Relaxed structures: TiPt6Pd

Hydrostatic pressure was applied to TiPt6Pd. The atoms and the lattice relaxed at each pressure.

TiPt6Pd (P4/mmm), relaxed in LDA (VASP):
{"group": "P4/mmm", "cell": {"a": 5.489, "c": 3.876}, "sites": [["Pd", "1c", 0.5, 0.5, 0], ["Pt", "2f", 0, 0.5, 0], ["Pt", "4k", 0.2461, 0.2461, 0.5], ["Ti", "1a", 0, 0, 0]]}

TiPt6Pd (P4/mmm), relaxed in rMS-RPBEl (VASP):
{"group": "P4/mmm", "cell": {"a": 5.518, "c": 3.902}, "sites": [["Pd", "1c", 0.5, 0.5, 0], ["Pt", "2f", 0, 0.5, 0], ["Pt", "4k", 0.2463, 0.2463, 0.5], ["Ti", "1a", 0, 0, 0]]}

TiPt6Pd (P4/mmm), relaxed in r2SCAN+SOC (our DFT code):
{"group": "P4/mmm", "cell": {"a": 5.557, "c": 3.904}, "sites": [["Pd", "1c", 0.5, 0.5, 0], ["Pt", "2f", 0, 0.5, 0], ["Pt", "4k", 0.2457, 0.2457, 0.5], ["Ti", "1a", 0, 0, 0]]}

TiPt6Pd (P4/mmm), relaxed in HISS (our DFT code):
{"group": "P4/mmm", "cell": {"a": 5.519, "c": 3.892}, "sites": [["Pd", "1c", 0.5, 0.5, 0], ["Pt", "2f", 0, 0.5, 0], ["Pt", "4k", 0.2447, 0.2447, 0.5], ["Ti", "1a", 0, 0, 0]]}

TiPt6Pd (P4/mmm), at 5 GPa, relaxed in r2SCAN (our DFT code):
{"group": "P4/mmm", "cell": {"a": 5.521, "c": 3.886}, "sites": [["Pd", "1c", 0.5, 0.5, 0], ["Pt", "2f", 0, 0.5, 0], ["Pt", "4k", 0.2458, 0.2458, 0.5], ["Ti", "1a", 0, 0, 0]]}

TiPt6Pd (P4/mmm), at 5 GPa, relaxed in PBEsol (our DFT code):
{"group": "P4/mmm", "cell": {"a": 5.484, "c": 3.872}, "sites": [["Pd", "1c", 0.5, 0.5, 0], ["Pt", "2f", 0, 0.5, 0], ["Pt", "4k", 0.2462, 0.2462, 0.5], ["Ti", "1a", 0, 0, 0]]}

TiPt6Pd (P4/mmm), at 5 GPa, relaxed in LDA (VASP):
{"group": "P4/mmm", "cell": {"a": 5.457, "c": 3.856}, "sites": [["Pd", "1c", 0.5, 0.5, 0], ["Pt", "2f", 0, 0.5, 0], ["Pt", "4k", 0.2462, 0.2462, 0.5], ["Ti", "1a", 0, 0, 0]]}

TiPt6Pd (P4/mmm), at 5 GPa, relaxed in rMS-RPBEl (VASP):
{"group": "P4/mmm", "cell": {"a": 5.487, "c": 3.877}, "sites": [["Pd", "1c", 0.5, 0.5, 0], ["Pt", "2f", 0, 0.5, 0], ["Pt", "4k", 0.2464, 0.2464, 0.5], ["Ti", "1a", 0, 0, 0]]}

TiPt6Pd (P4/mmm), at 5 GPa, relaxed in r2SCAN+SOC (our DFT code):
{"group": "P4/mmm", "cell": {"a": 5.521, "c": 3.881}, "sites": [["Pd", "1c", 0.5, 0.5, 0], ["Pt", "2f", 0, 0.5, 0], ["Pt", "4k", 0.246, 0.246, 0.5], ["Ti", "1a", 0, 0, 0]]}

TiPt6Pd (P4/mmm), at 5 GPa, relaxed in HSE06 (our DFT code):
{"group": "P4/mmm", "cell": {"a": 5.497, "c": 3.884}, "sites": [["Pd", "1c", 0.5, 0.5, 0], ["Pt", "2f", 0, 0.5, 0], ["Pt", "4k", 0.2453, 0.2453, 0.5], ["Ti", "1a", 0, 0, 0]]}

TiPt6Pd (P4/mmm), at 10 GPa, relaxed in r2SCAN (our DFT code):
{"group": "P4/mmm", "cell": {"a": 5.488, "c": 3.866}, "sites": [["Pd", "1c", 0.5, 0.5, 0], ["Pt", "2f", 0, 0.5, 0], ["Pt", "4k", 0.246, 0.246, 0.5], ["Ti", "1a", 0, 0, 0]]}

TiPt6Pd (P4/mmm), at 10 GPa, relaxed in PBEsol (our DFT code):
{"group": "P4/mmm", "cell": {"a": 5.453, "c": 3.852}, "sites": [["Pd", "1c", 0.5, 0.5, 0], ["Pt", "2f", 0, 0.5, 0], ["Pt", "4k", 0.2463, 0.2463, 0.5], ["Ti", "1a", 0, 0, 0]]}

TiPt6Pd (P4/mmm), at 10 GPa, relaxed in LDA (VASP):
{"group": "P4/mmm", "cell": {"a": 5.429, "c": 3.837}, "sites": [["Pd", "1c", 0.5, 0.5, 0], ["Pt", "2f", 0, 0.5, 0], ["Pt", "4k", 0.2463, 0.2463, 0.5], ["Ti", "1a", 0, 0, 0]]}

TiPt6Pd (P4/mmm), at 10 GPa, relaxed in rMS-RPBEl (VASP):
{"group": "P4/mmm", "cell": {"a": 5.456, "c": 3.856}, "sites": [["Pd", "1c", 0.5, 0.5, 0], ["Pt", "2f", 0, 0.5, 0], ["Pt", "4k", 0.2465, 0.2465, 0.5], ["Ti", "1a", 0, 0, 0]]}

TiPt6Pd (P4/mmm), at 10 GPa, relaxed in r2SCAN+SOC (our DFT code):
{"group": "P4/mmm", "cell": {"a": 5.489, "c": 3.861}, "sites": [["Pd", "1c", 0.5, 0.5, 0], ["Pt", "2f", 0, 0.5, 0], ["Pt", "4k", 0.2461, 0.2461, 0.5], ["Ti", "1a", 0, 0, 0]]}

TiPt6Pd (P4/mmm), at 10 GPa, relaxed in HSE06 (our DFT code):
{"group": "P4/mmm", "cell": {"a": 5.465, "c": 3.864}, "sites": [["Pd", "1c", 0.5, 0.5, 0], ["Pt", "2f", 0, 0.5, 0], ["Pt", "4k", 0.2455, 0.2455, 0.5], ["Ti", "1a", 0, 0, 0]]}

TiPt6Pd (P4/mmm), at 15 GPa, relaxed in r2SCAN (our DFT code):
{"group": "P4/mmm", "cell": {"a": 5.458, "c": 3.847}, "sites": [["Pd", "1c", 0.5, 0.5, 0], ["Pt", "2f", 0, 0.5, 0], ["Pt", "4k", 0.2462, 0.2462, 0.5], ["Ti", "1a", 0, 0, 0]]}

TiPt6Pd (P4/mmm), at 15 GPa, relaxed in PBEsol (our DFT code):
{"group": "P4/mmm", "cell": {"a": 5.425, "c": 3.833}, "sites": [["Pd", "1c", 0.5, 0.5, 0], ["Pt", "2f", 0, 0.5, 0], ["Pt", "4k", 0.2464, 0.2464, 0.5], ["Ti", "1a", 0, 0, 0]]}

TiPt6Pd (P4/mmm), at 15 GPa, relaxed in LDA (VASP):
{"group": "P4/mmm", "cell": {"a": 5.402, "c": 3.819}, "sites": [["Pd", "1c", 0.5, 0.5, 0], ["Pt", "2f", 0, 0.5, 0], ["Pt", "4k", 0.2464, 0.2464, 0.5], ["Ti", "1a", 0, 0, 0]]}

TiPt6Pd (P4/mmm), at 15 GPa, relaxed in rMS-RPBEl (VASP):
{"group": "P4/mmm", "cell": {"a": 5.428, "c": 3.837}, "sites": [["Pd", "1c", 0.5, 0.5, 0], ["Pt", "2f", 0, 0.5, 0], ["Pt", "4k", 0.2466, 0.2466, 0.5], ["Ti", "1a", 0, 0, 0]]}

TiPt6Pd (P4/mmm), at 15 GPa, relaxed in r2SCAN+SOC (our DFT code):
{"group": "P4/mmm", "cell": {"a": 5.459, "c": 3.842}, "sites": [["Pd", "1c", 0.5, 0.5, 0], ["Pt", "2f", 0, 0.5, 0], ["Pt", "4k", 0.2463, 0.2463, 0.5], ["Ti", "1a", 0, 0, 0]]}

TiPt6Pd (P4/mmm), at 15 GPa, relaxed in HSE06 (our DFT code):
{"group": "P4/mmm", "cell": {"a": 5.436, "c": 3.845}, "sites": [["Pd", "1c", 0.5, 0.5, 0], ["Pt", "2f", 0, 0.5, 0], ["Pt", "4k", 0.2457, 0.2457, 0.5], ["Ti", "1a", 0, 0, 0]]}

TiPt6Pd (P4/mmm), at 15 GPa, relaxed in HISS (our DFT code):
{"group": "P4/mmm", "cell": {"a": 5.425, "c": 3.833}, "sites": [["Pd", "1c", 0.5, 0.5, 0], ["Pt", "2f", 0, 0.5, 0], ["Pt", "4k", 0.2454, 0.2454, 0.5], ["Ti", "1a", 0, 0, 0]]}
